Relaxed structures: CsAg3Se2

Films of CsAg3Se2 with (100) faces were cut to different thicknesses. Each has the bulk's composition, and bare surfaces. The in-plane lattice was held at the bulk's, and all atoms relaxed.

CsAg3Se2 (C2/m), relaxed in r2SCAN+rVV10:
{"group": "C2/m", "cell": {"a": 16.584, "b": 4.379, "c": 9.135, "beta": 112.24}, "sites": [["Ag", "4i", 0.0573, 0, 0.4052], ["Ag", "4i", 0.0873, 0.5, 0.6362], ["Ag", "4i", 0.1889, 0.5, 0.4425], ["Cs", "4i", 0.1379, 0, 0.046], ["Se", "4i", 0.0233, 0.5, 0.2243], ["Se", "4i", 0.1949, 0, 0.6881]]}

The (100) surface of CsAg3Se2 (C2/m), 7.6 Å film, relaxed in HSE06:
12
Lattice="4.4804 0 0 0 9.2881 0 0 0 18.8854" pbc="T T F"
Se 2.24 0.895 6.671
Ag 0 2.53 6.704
Cs 2.24 6.685 7.33
Ag 0 0.335 8.32
Ag 2.24 2.762 8.611
Se 0 4.353 8.684
Se 0 7.854 10.202
Ag 2.24 0.157 10.274
Ag 0 2.584 10.565
Cs 2.24 5.522 11.555
Ag 0 0.389 12.181
Se 2.24 2.024 12.214

The (100) surface of CsAg3Se2 (C2/m), 7.6 Å film, relaxed in PBEsol:
12
Lattice="4.3453 0 0 0 9.0872 0 0 0 18.8854" pbc="T T F"
Se 2.173 0.956 6.623
Ag 0 2.588 6.821
Cs 2.173 6.574 7.301
Ag 0 0.402 8.346
Ag 2.173 2.673 8.675
Se 0 4.333 8.807
Se 0 7.61 10.078
Ag 2.173 0.183 10.21
Ag 0 2.454 10.54
Cs 2.173 5.369 11.584
Ag 0 0.268 12.065
Se 2.173 1.9 12.262

The (100) surface of CsAg3Se2 (C2/m), 7.6 Å film, relaxed in r2SCAN:
12
Lattice="4.4271 0 0 0 9.2543 0 0 0 18.8854" pbc="T T F"
Se 2.214 0.938 6.597
Ag 0 2.574 6.76
Cs 2.214 6.683 7.291
Ag 0 0.396 8.34
Ag 2.214 2.705 8.64
Se 0 4.366 8.753
Se 0 7.796 10.133
Ag 2.214 0.204 10.245
Ag 0 2.513 10.545
Cs 2.214 5.479 11.594
Ag 0 0.334 12.125
Se 2.214 1.97 12.288

The (100) surface of CsAg3Se2 (C2/m), 7.6 Å film, relaxed in r2SCAN+rVV10:
12
Lattice="4.3795 0 0 0 9.1346 0 0 0 18.8854" pbc="T T F"
Se 2.19 0.951 6.57
Ag 0 2.601 6.762
Cs 2.19 6.598 7.275
Ag 0 0.418 8.324
Ag 2.19 2.669 8.656
Se 0 4.33 8.798
Se 0 7.675 10.087
Ag 2.19 0.202 10.229
Ag 0 2.453 10.561
Cs 2.19 5.408 11.61
Ag 0 0.269 12.123
Se 2.19 1.919 12.316

The (100) surface of CsAg3Se2 (C2/m), 15.2 Å film, relaxed in HSE06:
24
Lattice="4.4804 0 0 0 9.2881 0 0 0 26.4722" pbc="T T F"
Se 2.24 1.018 6.425
Ag 0 2.662 6.573
Cs 2.24 6.63 7.271
Ag 0 0.429 8.078
Ag 2.24 2.686 8.529
Se 0 4.168 8.871
Se 0 7.892 9.845
Ag 2.24 0.088 10.225
Ag 0 2.198 10.65
Cs 2.24 5.586 11.504
Se 2.24 1.87 12.269
Ag 0 9.016 12.299
Ag 2.24 0.006 14.173
Se 0 7.152 14.203
Cs 0 3.437 14.968
Ag 2.24 6.825 15.822
Ag 0 8.934 16.247
Se 2.24 1.131 16.628
Se 2.24 4.855 17.601
Ag 0 6.336 17.943
Ag 2.24 8.594 18.394
Cs 0 2.393 19.202
Ag 2.24 6.36 19.899
Se 0 8.005 20.047

The (100) surface of CsAg3Se2 (C2/m), 15.2 Å film, relaxed in PBEsol:
24
Lattice="4.3453 0 0 0 9.0872 0 0 0 26.4722" pbc="T T F"
Se 2.173 1.02 6.547
Ag 0 2.652 6.817
Cs 2.173 6.483 7.327
Ag 0 0.433 8.262
Ag 2.173 2.575 8.724
Se 0 4.16 9.014
Se 0 7.632 9.915
Ag 2.173 0.088 10.307
Ag 0 2.115 10.679
Cs 2.173 5.449 11.602
Se 2.173 1.87 12.325
Ag 0 8.833 12.309
Se 0 6.957 14.147
Ag 2.173 9.082 14.163
Cs 0 3.378 14.87
Ag 2.173 6.712 15.793
Ag 0 8.739 16.165
Se 2.173 1.196 16.557
Se 2.173 4.667 17.458
Ag 0 6.253 17.748
Ag 2.173 8.394 18.21
Cs 0 2.344 19.145
Ag 2.173 6.175 19.655
Se 0 7.807 19.926

The (100) surface of CsAg3Se2 (C2/m), 15.2 Å film, relaxed in r2SCAN:
24
Lattice="4.4271 0 0 0 9.2543 0 0 0 26.4722" pbc="T T F"
Se 2.214 1.008 6.425
Ag 0 2.654 6.669
Cs 2.214 6.594 7.247
Ag 0 0.438 8.155
Ag 2.214 2.607 8.599
Se 0 4.184 8.908
Se 0 7.824 9.87
Ag 2.214 0.112 10.254
Ag 0 2.155 10.626
Cs 2.214 5.549 11.543
Se 2.214 1.894 12.307
Ag 0 9.012 12.306
Se 0 7.096 14.165
Ag 2.214 9.232 14.166
Cs 0 3.441 14.929
Ag 2.214 6.834 15.846
Ag 0 8.877 16.218
Se 2.214 1.165 16.602
Se 2.214 4.806 17.565
Ag 0 6.383 17.873
Ag 2.214 8.552 18.317
Cs 0 2.396 19.225
Ag 2.214 6.335 19.803
Se 0 7.981 20.047

The (100) surface of CsAg3Se2 (C2/m), 15.2 Å film, relaxed in r2SCAN+rVV10:
24
Lattice="4.3795 0 0 0 9.1346 0 0 0 26.4722" pbc="T T F"
Se 2.19 1.005 6.452
Ag 0 2.663 6.712
Cs 2.19 6.512 7.259
Ag 0 0.446 8.191
Ag 2.19 2.575 8.649
Se 0 4.17 8.946
Se 0 7.7 9.885
Ag 2.19 0.107 10.279
Ag 0 2.141 10.647
Cs 2.19 5.473 11.579
Se 2.19 1.893 12.33
Ag 0 8.903 12.307
Se 0 6.98 14.142
Ag 2.19 9.105 14.165
Cs 0 3.4 14.893
Ag 2.19 6.733 15.825
Ag 0 8.766 16.193
Se 2.19 1.173 16.587
Se 2.19 4.703 17.526
Ag 0 6.298 17.823
Ag 2.19 8.427 18.281
Cs 0 2.361 19.213
Ag 2.19 6.21 19.76
Se 0 7.869 20.021

The (100) surface of CsAg3Se2 (C2/m), 22.8 Å film, relaxed in HSE06:
36
Lattice="4.4804 0 0 0 9.2881 0 0 0 34.0591" pbc="T T F"
Se 2.24 1.018 6.316
Ag 0 2.659 6.465
Cs 2.24 6.631 7.184
Ag 0 0.427 7.972
Ag 2.24 2.69 8.415
Se 0 4.162 8.776
Se 0 7.909 9.754
Ag 2.24 0.094 10.143
Ag 0 2.2 10.554
Cs 2.24 5.592 11.413
Se 2.24 1.889 12.191
Ag 0 9.04 12.217
Se 0 7.13 14.045
Ag 2.24 0.089 14.117
Cs 0 3.356 14.911
Ag 2.24 6.855 15.617
Ag 0 8.857 16.137
Se 2.24 0.927 16.685
Se 2.24 4.911 17.374
Ag 0 6.269 17.922
Ag 2.24 8.272 18.442
Cs 0 2.482 19.149
Ag 2.24 5.749 19.942
Se 0 7.996 20.014
Ag 0 6.086 21.842
Se 2.24 3.95 21.869
Cs 2.24 0.246 22.647
Ag 0 3.638 23.505
Ag 2.24 5.744 23.917
Se 0 7.217 24.305
Se 0 1.676 25.283
Ag 2.24 3.148 25.644
Ag 0 5.412 26.087
Cs 2.24 8.495 26.875
Ag 0 3.18 27.594
Se 2.24 4.821 27.743

The (100) surface of CsAg3Se2 (C2/m), 22.8 Å film, relaxed in PBEsol:
36
Lattice="4.3453 0 0 0 9.0872 0 0 0 34.0591" pbc="T T F"
Se 2.173 1.008 6.538
Ag 0 2.638 6.812
Cs 2.173 6.465 7.331
Ag 0 0.418 8.256
Ag 2.173 2.551 8.722
Se 0 4.133 9.018
Se 0 7.622 9.911
Ag 2.173 0.071 10.318
Ag 0 2.09 10.685
Cs 2.173 5.428 11.602
Se 2.173 1.859 12.338
Ag 0 8.815 12.319
Se 0 6.914 14.108
Ag 2.173 0.018 14.186
Cs 0 3.271 14.923
Ag 2.173 6.703 15.723
Ag 0 8.63 16.182
Se 2.173 0.993 16.681
Se 2.173 4.719 17.379
Ag 0 6.169 17.877
Ag 2.173 8.096 18.336
Cs 0 2.441 19.137
Ag 2.173 5.694 19.873
Se 0 7.885 19.952
Se 2.173 3.853 21.721
Ag 0 5.984 21.74
Cs 2.173 0.284 22.457
Ag 0 3.622 23.374
Ag 2.173 5.641 23.742
Se 0 7.177 24.149
Se 0 1.579 25.042
Ag 2.173 3.16 25.337
Ag 0 5.293 25.803
Cs 2.173 8.334 26.729
Ag 0 3.074 27.247
Se 2.173 4.704 27.521

The (100) surface of CsAg3Se2 (C2/m), 22.8 Å film, relaxed in r2SCAN:
36
Lattice="4.4271 0 0 0 9.2543 0 0 0 34.0591" pbc="T T F"
Se 2.214 1.001 6.337
Ag 0 2.644 6.578
Cs 2.214 6.587 7.18
Ag 0 0.435 8.073
Ag 2.214 2.595 8.51
Se 0 4.164 8.834
Se 0 7.83 9.793
Ag 2.214 0.106 10.189
Ag 0 2.138 10.552
Cs 2.214 5.537 11.462
Se 2.214 1.895 12.248
Ag 0 9.007 12.246
Se 0 7.056 14.039
Ag 2.214 0.031 14.12
Cs 0 3.338 14.905
Ag 2.214 6.84 15.674
Ag 0 8.774 16.146
Se 2.214 0.953 16.67
Se 2.214 4.863 17.389
Ag 0 6.297 17.913
Ag 2.214 8.231 18.385
Cs 0 2.479 19.155
Ag 2.214 5.786 19.939
Se 0 8.015 20.021
Se 2.214 3.922 21.812
Ag 0 6.064 21.814
Cs 2.214 0.28 22.597
Ag 0 3.678 23.507
Ag 2.214 5.71 23.87
Se 0 7.241 24.266
Se 0 1.653 25.225
Ag 2.214 3.222 25.549
Ag 0 5.382 25.986
Cs 2.214 8.484 26.879
Ag 0 3.173 27.481
Se 2.214 4.816 27.722

The (100) surface of CsAg3Se2 (C2/m), 22.8 Å film, relaxed in r2SCAN+rVV10:
36
Lattice="4.3795 0 0 0 9.1346 0 0 0 34.0591" pbc="T T F"
Se 2.19 1.007 6.402
Ag 0 2.664 6.662
Cs 2.19 6.512 7.222
Ag 0 0.45 8.145
Ag 2.19 2.57 8.603
Se 0 4.16 8.91
Se 0 7.707 9.839
Ag 2.19 0.106 10.245
Ag 0 2.13 10.609
Cs 2.19 5.466 11.532
Se 2.19 1.894 12.302
Ag 0 8.898 12.277
Ag 2.19 0.008 14.146
Se 0 6.948 14.06
Cs 0 3.308 14.9
Ag 2.19 6.733 15.705
Ag 0 8.668 16.166
Se 2.19 0.991 16.667
Se 2.19 4.751 17.392
Ag 0 6.209 17.893
Ag 2.19 8.143 18.354
Cs 0 2.434 19.159
Ag 2.19 5.734 19.913
Se 0 7.928 19.999
Se 2.19 3.847 21.757
Ag 0 5.978 21.783
Cs 2.19 0.276 22.527
Ag 0 3.612 23.45
Ag 2.19 5.636 23.814
Se 0 7.169 24.22
Se 0 1.582 25.15
Ag 2.19 3.172 25.456
Ag 0 5.291 25.914
Cs 2.19 8.365 26.838
Ag 0 3.077 27.397
Se 2.19 4.734 27.657
